Relaxed structures: TaW2MoN4

In TaW2MoN4, every N atom was replaced by C or P. Each began in the structure of TaW2MoN4, and the atoms and the lattice relaxed within its symmetry.

TaW2MoN4 (Amm2), relaxed in MS2 (VASP):
{"group": "Amm2", "cell": {"a": 2.872, "b": 5.73, "c": 9.942}, "sites": [["Mo", "2b", 0.5, 0, 0.496], ["N", "2a", 0, 0, 0.3306], ["N", "2a", 0, 0, 0.8325], ["N", "4d", 0, 0.2485, 0.086], ["Ta", "2b", 0.5, 0, 0.0009], ["W", "4e", 0.5, 0.2441, 0.2507]]}

TaW2MoC4 (Amm2), relaxed in PBEsol (VASP):
{"group": "Amm2", "cell": {"a": 2.836, "b": 5.846, "c": 10.151}, "sites": [["C", "2a", 0, 0, 0.3327], ["C", "2a", 0, 0, 0.8297], ["C", "4d", 0, 0.2451, 0.5856], ["Mo", "2b", 0.5, 0, 0.5007], ["Ta", "2b", 0.5, 0, 0.0001], ["W", "4e", 0.5, 0.2497, 0.7495]]}

TaW2MoP4 (Amm2), relaxed in PBEsol (VASP):
{"group": "Amm2", "cell": {"a": 3.217, "b": 6.463, "c": 11.183}, "sites": [["Mo", "2b", 0.5, 0, 0.4991], ["P", "2a", 0, 0, 0.334], ["P", "2a", 0, 0, 0.8307], ["P", "4d", 0, 0.2452, 0.5844], ["Ta", "2b", 0.5, 0, 0.0009], ["W", "4e", 0.5, 0.2474, 0.2499]]}

TaW2MoP4 (Amm2), relaxed in MS2 (VASP):
{"group": "Amm2", "cell": {"a": 3.219, "b": 6.475, "c": 11.208}, "sites": [["Mo", "2b", 0.5, 0, 0.499], ["P", "2a", 0, 0, 0.3337], ["P", "2a", 0, 0, 0.8305], ["P", "4d", 0, 0.2457, 0.5848], ["Ta", "2b", 0.5, 0, 0.0008], ["W", "4e", 0.5, 0.2471, 0.2499]]}

TaW2MoC4 (Amm2), held on the lattice of TaW2MoN4, relaxed in r2SCAN (VASP):
{"group": "Amm2", "cell": {"a": 2.879, "b": 5.765, "c": 9.996}, "sites": [["C", "2a", 0, 0, 0.3325], ["C", "2a", 0, 0, 0.83], ["C", "4d", 0, 0.2458, 0.5855], ["Mo", "2b", 0.5, 0, 0.5006], ["Ta", "2b", 0.5, 0, 0.0002], ["W", "4e", 0.5, 0.2499, 0.7496]]}

TaW2MoC4 (Amm2), held on the lattice of TaW2MoN4, relaxed in PBEsol (VASP):
{"group": "Amm2", "cell": {"a": 2.861, "b": 5.735, "c": 9.942}, "sites": [["C", "2a", 0, 0, 0.3329], ["C", "2a", 0, 0, 0.8298], ["C", "4d", 0, 0.2451, 0.5853], ["Mo", "2b", 0.5, 0, 0.5006], ["Ta", "2b", 0.5, 0, 0.0001], ["W", "4e", 0.5, 0.2498, 0.7496]]}
